Relaxed structures: Al4B2As3Sb3

In Al4B2As3Sb3, one Sb atom in 9 (site 2 of 3) was replaced by Ge, Sn or Bi. All runs used one cell of 36 atoms, in which the atoms and the lattice relaxed.

Al4B2As3Sb3 (Cm), relaxed in r2SCAN+D3(BJ)-ATM:
{"group": "Cm", "cell": {"a": 17.401, "b": 3.938, "c": 7.97, "beta": 102.93}, "sites": [["Al", "2a", 0.004, 0, 0.0091], ["Al", "2a", 0.1543, 0.5, 0.3436], ["Al", "2a", 0.1601, 0.5, 0.8124], ["Al", "2a", 0.3446, 0, 0.1773], ["As", "2a", 0.0616, 0.5, 0.5349], ["As", "2a", 0.0875, 0.5, 0.041], ["As", "2a", 0.4297, 0.5, 0.2386], ["B", "2a", 0.3378, 0, 0.6568], ["B", "2a", 0.4936, 0.5, 0.4955], ["Sb", "2a", 0.253, 0, 0.3963], ["Sb", "2a", 0.2615, 0, 0.8554], ["Sb", "2a", 0.4127, 0.5, 0.6892]]}

Ge substituting for Sb (site 2 of 3) in Al4B2As3Sb3 (Cm), 1 in 9, relaxed in r2SCAN:
36
Lattice="1.8172 3.878 -7.7763 -8.772 -1.9377 -0.0322 -1.8186 7.7541 7.775" pbc="T T T"
Sb -3.042 3.885 -6.64
Sb -5.983 1.959 -5.375
B -4.681 3.879 -5.046
As -0.12 5.802 -4.151
As -0.119 1.955 -4.149
B -7.753 1.939 -3.879
B -7.76 5.807 -3.867
Ge -3.812 3.877 -3.166
Al -2.126 2.123 -2.703
Al -2.126 5.631 -2.704
As -7.097 1.963 -1.877
As -7.096 5.79 -1.876
Al -5.601 3.873 -1.489
Al -5.723 0.016 -1.377
Al -5.727 7.746 -1.398
As -1.482 1.955 -0.352
As -1.488 5.8 -0.349
As -1.46 9.692 -0.322
Al -0.033 3.88 -0.06
Al -0.046 7.733 -0.083
Sb -4.87 3.872 1.083
Sb -4.855 7.755 1.11
Al -3.138 5.8 1.448
Al -3.129 1.948 1.451
Al -3.133 9.703 1.456
Sb -7.804 1.921 2.409
Sb -7.816 5.817 2.394
B -6.545 3.872 2.645
B -6.545 7.762 2.648
As -1.922 5.815 3.613
B -9.583 5.825 3.901
Sb -5.544 3.832 4.668
Sb -5.551 7.803 4.677
Al -3.874 5.819 5.102
As -8.924 5.821 5.897
Al -1.865 7.773 7.705

Ge substituting for Sb (site 2 of 3) in Al4B2As3Sb3 (Cm), 1 in 9, relaxed in PBEsol (doubtful: it relaxed to a cell whose proportions differ from the given one's by over 8%):
36
Lattice="1.8103 3.8485 -7.755 -8.7568 -1.9223 -0.0361 -1.8127 7.6963 7.7541" pbc="T T T"
Sb -3.056 3.856 -6.609
Sb -5.976 1.943 -5.362
B -4.697 3.851 -5.047
As -0.09 1.938 -4.132
As -0.092 5.759 -4.136
B -7.735 1.926 -3.878
B -7.744 5.764 -3.865
Ge -3.814 3.849 -3.181
Al -2.113 2.12 -2.714
Al -2.113 5.577 -2.715
As -7.09 1.952 -1.885
As -7.086 5.744 -1.883
Al -5.578 3.844 -1.481
Al -5.702 0.018 -1.372
Al -5.704 7.687 -1.393
As -1.503 1.938 -0.357
As -1.51 5.758 -0.353
As -1.478 9.618 -0.322
Al -0.038 3.851 -0.059
Al -0.045 7.673 -0.079
Sb -4.883 3.843 1.092
Sb -4.863 7.696 1.12
Al -3.125 1.937 1.466
Al -3.136 5.755 1.464
Al -3.131 9.63 1.474
Sb -7.793 1.908 2.401
Sb -7.802 5.774 2.39
B -6.547 3.843 2.639
B -6.545 7.704 2.641
As -1.887 5.77 3.607
B -9.56 5.781 3.882
Sb -5.526 3.799 4.642
Sb -5.535 7.75 4.651
Al -3.855 5.777 5.075
As -8.906 5.778 5.867
Al -1.859 7.715 7.685

Sn substituting for Sb (site 2 of 3) in Al4B2As3Sb3 (Cm), 1 in 9, relaxed in r2SCAN:
36
Lattice="1.8258 3.8902 -7.8098 -8.8227 -1.9449 -0.0351 -1.8259 7.7794 7.8093" pbc="T T T"
Sb -3.069 3.893 -6.711
Sb -6.027 1.946 -5.427
B -4.769 3.891 -5.192
As -0.091 1.942 -4.192
As -0.093 5.838 -4.191
B -7.789 1.946 -3.91
B -7.797 5.835 -3.903
Sn -3.836 3.888 -3.15
Al -2.025 2.032 -2.677
Al -2.03 5.75 -2.681
As -7.174 1.946 -1.89
As -7.171 5.833 -1.886
Al -5.757 0.015 -1.41
Al -5.757 3.887 -1.396
Al -5.766 7.768 -1.397
As -1.473 1.938 -0.311
As -1.479 5.844 -0.316
As -1.491 9.723 -0.328
Al -0.056 3.894 -0.064
Al -0.048 7.787 -0.063
Sb -4.895 3.885 1.122
Sb -4.88 7.781 1.112
Al -3.171 1.941 1.457
Al -3.17 5.827 1.455
Al -3.17 9.737 1.457
Sb -7.857 1.945 2.39
Sb -7.836 5.833 2.409
B -6.573 3.878 2.671
B -6.569 7.791 2.656
As -1.934 5.835 3.622
B -9.618 5.833 3.903
Sb -5.582 3.839 4.704
Sb -5.574 7.831 4.689
Al -3.9 5.833 5.119
As -8.97 5.836 5.91
Al -1.871 7.769 7.732

Sn substituting for Sb (site 2 of 3) in Al4B2As3Sb3 (Cm), 1 in 9, relaxed in PBEsol (doubtful: it relaxed to a cell whose proportions differ from the given one's by over 8%):
36
Lattice="1.8201 3.8627 -7.7863 -8.8006 -1.9312 -0.0363 -1.8203 7.7252 7.7861" pbc="T T T"
Sb -3.081 3.866 -6.679
Sb -6.013 1.93 -5.411
B -4.776 3.864 -5.183
As -0.061 1.928 -4.178
As -0.064 5.797 -4.179
B -7.765 1.932 -3.909
B -7.773 5.795 -3.9
Sn -3.833 3.86 -3.156
Al -2.006 2.032 -2.68
Al -2.013 5.696 -2.686
As -7.161 1.934 -1.9
As -7.156 5.791 -1.895
Al -5.732 0.018 -1.405
Al -5.734 3.859 -1.384
Al -5.74 7.713 -1.388
As -1.49 1.921 -0.307
As -1.497 5.807 -0.315
As -1.509 9.654 -0.327
Al -0.06 3.869 -0.065
Al -0.045 7.734 -0.06
Sb -4.899 3.858 1.135
Sb -4.883 7.727 1.124
Al -3.171 1.927 1.473
Al -3.168 5.785 1.47
Al -3.17 9.67 1.474
Sb -7.838 1.934 2.383
Sb -7.812 5.792 2.407
B -6.568 3.851 2.668
B -6.562 7.736 2.652
As -1.898 5.794 3.613
B -9.587 5.792 3.882
Sb -5.562 3.805 4.681
Sb -5.552 7.784 4.665
Al -3.878 5.791 5.09
As -8.946 5.796 5.877
Al -1.863 7.711 7.706

Bi substituting for Sb (site 2 of 3) in Al4B2As3Sb3 (Cm), 1 in 9, relaxed in r2SCAN:
36
Lattice="1.8153 3.9566 -7.8023 -8.7487 -1.979 -0.0301 -1.8163 7.9216 7.8063" pbc="T T T"
Sb -3.027 3.956 -6.703
Sb -5.967 1.972 -5.409
B -4.74 3.96 -5.191
As -0.103 1.973 -4.183
As -0.103 5.941 -4.179
B -7.726 1.978 -3.895
B -7.738 5.938 -3.898
Bi -3.699 3.959 -3.082
Al -2.049 1.938 -2.676
Al -2.051 5.981 -2.677
As -7.098 1.973 -1.884
As -7.099 5.949 -1.887
Al -5.712 -0.002 -1.414
Al -5.756 3.962 -1.375
Al -5.715 7.919 -1.4
As -1.443 1.97 -0.311
As -1.442 5.949 -0.314
As -1.458 9.899 -0.326
Al -0.059 3.96 -0.068
Al -0.051 7.93 -0.06
Sb -4.836 3.962 1.12
Sb -4.838 7.919 1.114
Al -3.146 1.978 1.452
Al -3.14 5.943 1.454
Al -3.146 9.9 1.453
Sb -7.788 1.99 2.398
Sb -7.778 5.938 2.408
B -6.524 3.96 2.661
B -6.526 7.919 2.66
As -1.92 5.942 3.629
B -9.547 5.942 3.908
Sb -5.531 3.966 4.699
Sb -5.524 7.915 4.694
Al -3.9 5.939 5.113
As -8.903 5.939 5.916
Al -1.865 7.91 7.737

Bi substituting for Sb (site 2 of 3) in Al4B2As3Sb3 (Cm), 1 in 9, relaxed in PBEsol (doubtful: it relaxed to a cell whose proportions differ from the given one's by over 8%):
36
Lattice="1.8103 3.9357 -7.7813 -8.7294 -1.9683 -0.0311 -1.8067 7.8585 7.7756" pbc="T T T"
Sb -3.04 3.933 -6.674
Sb -5.958 1.96 -5.393
B -4.74 3.933 -5.175
As -0.066 1.958 -4.172
As -0.066 5.908 -4.174
B -7.711 1.965 -3.898
B -7.708 5.901 -3.904
Bi -3.684 3.931 -3.085
Al -2.021 1.92 -2.679
Al -2.023 5.944 -2.685
As -7.087 1.956 -1.901
As -7.085 5.906 -1.903
Al -5.69 -0.002 -1.409
Al -5.738 3.931 -1.37
Al -5.691 7.862 -1.401
As -1.462 1.955 -0.307
As -1.46 5.908 -0.315
As -1.477 9.828 -0.33
Al -0.06 3.932 -0.074
Al -0.049 7.875 -0.066
Sb -4.843 3.931 1.128
Sb -4.843 7.862 1.116
Al -3.149 1.96 1.467
Al -3.142 5.899 1.463
Al -3.145 9.828 1.462
Sb -7.767 1.97 2.383
Sb -7.754 5.894 2.393
B -6.52 3.927 2.656
B -6.518 7.861 2.65
As -1.885 5.896 3.609
B -9.513 5.888 3.877
Sb -5.51 3.932 4.672
Sb -5.501 7.853 4.663
Al -3.869 5.89 5.08
As -8.882 5.891 5.875
Al -1.857 7.845 7.706

Bi substituting for Sb (site 2 of 3) in Al4B2As3Sb3 (Cm), 1 in 9, relaxed in r2SCAN+D3(BJ)-ATM:
36
Lattice="1.8096 3.9431 -7.771 -8.7169 -1.9717 -0.0287 -1.8095 7.8866 7.7711" pbc="T T T"
Sb -3.016 3.943 -6.674
Sb -5.951 1.965 -5.387
B -4.725 3.943 -5.169
As -0.096 1.963 -4.168
As -0.096 5.923 -4.168
B -7.705 1.972 -3.88
B -7.705 5.918 -3.885
Bi -3.681 3.942 -3.067
Al -2.034 1.929 -2.666
Al -2.036 5.958 -2.669
As -7.071 1.964 -1.878
As -7.07 5.924 -1.879
Al -5.686 -0.001 -1.407
Al -5.732 3.944 -1.369
Al -5.688 7.887 -1.396
As -1.442 1.962 -0.308
As -1.441 5.925 -0.314
As -1.458 9.858 -0.325
Al -0.062 3.944 -0.073
Al -0.052 7.898 -0.064
Sb -4.821 3.944 1.118
Sb -4.822 7.887 1.108
Al -3.137 1.968 1.448
Al -3.132 5.918 1.446
Al -3.136 9.859 1.448
Sb -7.76 1.978 2.382
Sb -7.749 5.914 2.395
B -6.505 7.888 2.649
B -6.506 3.942 2.652
As -1.915 5.915 3.608
B -9.511 5.912 3.889
Sb -5.506 3.948 4.681
Sb -5.501 7.881 4.674
Al -3.881 5.913 5.089
As -8.868 5.913 5.89
Al -1.861 7.875 7.7
